Computed properties of Ru3Ni2GeSi4 (Amm2)

Ru3Ni2GeSi4 was built from Co3Ni2GeSi4 (Amm2; itself made from CoSi by substitution) by replacing Co by Ru.

r2SCAN: meta-GGA DFT (VASP), gave the structure
PBEsol: plane-wave DFT (VASP), relaxed for itself
GAM: plane-wave DFT (VASP), relaxed for itself

Computing times, on virtual CPUs of a shared Intel Xeon server
Method | k-points | One run
r2SCAN (VASP) | 11×8×8 | not given
r2SCAN (GPAW) | 11×8×8 | 23 min on 8 CPUs
PBEsol (VASP) | 11×8×8 | not given
GAM (VASP) | 11×8×8 | not given
One run is the wall time to compute the 10-atom cell from scratch, at fixed geometry with those k-points, plus any analysis of its bands, orbitals and charges, which differs between methods.

A machine-learned potential finds that this structure, once disturbed, distorts and gains at least 41 meV per atom. The properties listed below are for a state with no moment on Ni. GAM is a nonseparable gradient functional of the Minnesota family, made for molecules, including those with transition metals. The density of states is a broadened average over interpolated bands, and can be 20% or more from the value at the Fermi level itself.

Property | r2SCAN | PBEsol | GAM
Formation energy (eV/atom) | −0.378 | −0.484 | −0.951
Volume per atom (Å³) | 12.17 | 12.12 | 11.85
Density of states at E_F (states/eV per atom) | 0.23 | 0.26 | 0.24

It has no band gap in r2SCAN, and the states at the Fermi level are mainly Ru d and Ni d. The machine-learned potential PET-OMat-S has no result, as it relaxes the parent to another structure.

The crystal is orthorhombic (Amm2). Its primitive cell in POSCAR format:
Ru3Ni2GeSi4
1.0
-2.9279 0 0
0 4.117 0
0 -2.0585 -10.0948
Si Ru Ni Ge
4 3 2 1
Direct
0.5 0.4958 0.9916
0.5 0.8957 0.7913
0.5 0.3066 0.6131
0.5 0.0983 0.1966
0 0.9945 0.9891
0 0.2027 0.4053
0 0.5961 0.1921
0 0.4009 0.8019
0 0.8048 0.6096
0.5 0.7046 0.4093